Monoclinic Sn4AsI3Br2 from first principles

This crystal was built from Pb4AsI5 (C2/m) by replacing Pb by Sn, then replacing 40% of the I by Br in an ordered pattern.

How was it computed?
Structure relaxed by HSE06 in our DFT code. Also run on that structure: G0W0@HSE06 (VASP). Relaxed separately: r2SCAN (our DFT code).

Computing times, on virtual CPUs of a shared Intel Xeon server
Method | k-points | One run
HSE06 (our DFT code) | 4×2×4 | 3.6 min on 2 CPUs
r2SCAN (our DFT code) | 6×3×6 | 4.1 min on 2 CPUs
G0W0@HSE06 (VASP) | 2×1×2 | not given
evGW0@PBEsol (VASP) | 2×1×2 | not given
One run is the wall time to compute the 10-atom cell from scratch, at fixed geometry with those k-points, plus any analysis of its bands, orbitals and charges, which differs between methods. Semilocal runs correct the energies, forces and stresses of HSE06 (our DFT code) for a coarse k-mesh, and a single run's time leaves them out.

The G0W0@HSE06 gap is rough, as its basis and k-mesh aren't fully converged. Spin-orbit coupling is left out of the properties listed below, though the crystal holds I. The formation energy's elemental references include the Br2 molecule and the I2 molecule. The HSE06 k-mesh is coarse, which can put its gap about 0.05 eV off.

Where are the atoms?
The crystal is monoclinic (C2/m). Its primitive cell in POSCAR format:
Sn4AsI3Br2
1.0
0 4.4212 0
-2.0916 0 8.7247
9.663 -2.2106 -0.0666
As I Br Sn
1 3 2 4
Direct
0 0 0
0 0.5 0
0.3344 0.6663 0.6687
0.6656 0.3337 0.3313
0.3385 0.1485 0.677
0.6615 0.8515 0.323
0.1529 0.0775 0.3059
0.8471 0.9225 0.6941
0.501 0.7745 0.002
0.499 0.2255 0.998

What is known of its stability?
At 0 K, HSE06 finds it unstable, with imaginary vibration at the zone centre (down to 35i cm⁻¹), though PBEsol in our DFT code finds no imaginary vibration at the zone centre.

What does the calculation predict?
Property | Method and value
Band gap (eV) | HSE06 gives 0.75, G0W0@HSE06 gives 0.97, r2SCAN gives 0.55
Formation energy (eV/atom) | HSE06 gives −0.499, r2SCAN gives −0.557
Volume per atom (Å³) | HSE06 gives 37.21, r2SCAN gives 36.63
Harmonic-mean electron mass (m_e) | r2SCAN gives 0.173

In HSE06 the gap is direct. The self-consistent evGW0@PBEsol in the program VASP gives a band gap of 0.83 eV. PBEsol in our DFT code disagrees on the band gap, giving 0.21 eV.